Magnetic moments of K2NbVO6 (P4/mmm)

The starting structure is that of K2TaNbO6 (P4/mmm), with Nb replaced by V, and Ta replaced by Nb.

VASP relaxed the atoms and the lattice in PBE+U, with PBE PAW potentials (O, K_sv, V_pv, Nb_pv), a 520 eV cutoff, Gaussian smearing of 0.05 eV, U = 3.25 eV on V d and 6×6×3 k-points along the computed cell's own vectors. r2SCAN was run once at that geometry, with no U, from the same starting spins. The spins are collinear and spin–orbit coupling is left out, so no moment has an orbital part. An atom's moment is the part within a sphere round it, so the atoms' moments needn't add up to the cell's.

Computing times, on virtual CPUs of a shared Intel Xeon server
Method | k-points | Work | Runs | Total CPU time
PBE+U (VASP) | 6×6×3 | 1 cell of 10 atoms, relaxed | 6 | 98 min
r2SCAN (VASP) | 6×6×3 | 1 cell of 10 atoms, fixed geometry | 1 | 9.5 min
A total includes any relaxation, mostly from another method's geometry, and further runs for band edges, spin states, other properties or references, whose cells and meshes can differ.

A machine-learned potential finds that the relaxed structure, once disturbed, distorts and gains about 78 meV per atom or more. The PBE+U formation energy is against the pure elements, each relaxed by the same method but with no U on V. It includes the fitted corrections of Wang et al. (2021) that the Materials Project uses: −0.687 eV for each O and −1.700 eV for each V. In a test on known compounds, such values lay typically 0.05 eV per atom from measured enthalpies, and over 0.18 in one case of ten. It doesn't show whether the crystal is stable against other compounds.

The crystal is tetragonal, P4/mmm (No. 123), with a = 3.977 Å, c = 7.883 Å. These and the sites are of the conventional cell, and the computed one has 10 atoms.

Element | Site | Position | Spin moment in PBE+U (μB) | Spin moment in r2SCAN (μB)
O | 2g | 0, 0, 0.2594 | 0.00 | 0.00
O | 2f | 0, 1/2, 0 | 0.00 | 0.00
O | 2e | 0, 1/2, 1/2 | 0.00 | 0.00
K | 2h | 1/2, 1/2, 0.2609 | 0.00 | 0.00
V | 1b | 0, 0, 1/2 | 0.00 | 0.00
Nb | 1a | 0, 0, 0 | 0.00 | 0.00

Net spin moment of the 10-atom cell: PBE+U gives 0.00 μB, r2SCAN gives 0.00 μB
Formation energy: PBE+U gives −2.505 eV/atom
Volume: PBE+U gives 12.47 Å³ per atom

In PBE+U the state given has no atom with a moment of 0.1 μB or more, and a gap at the computed k-points. Its spins started with sizes of 3 μB on V and 0.6 μB on Nb. The crystal was first relaxed from a start with parallel spins, and two other patterns of signs were then tried at that geometry. Both ended with much the same moments as the first. An order that wasn't tried may lie lower. The relaxation kept the symmetry of the atoms and their starting spins. Any distortions of under 0.02 Å were then averaged out.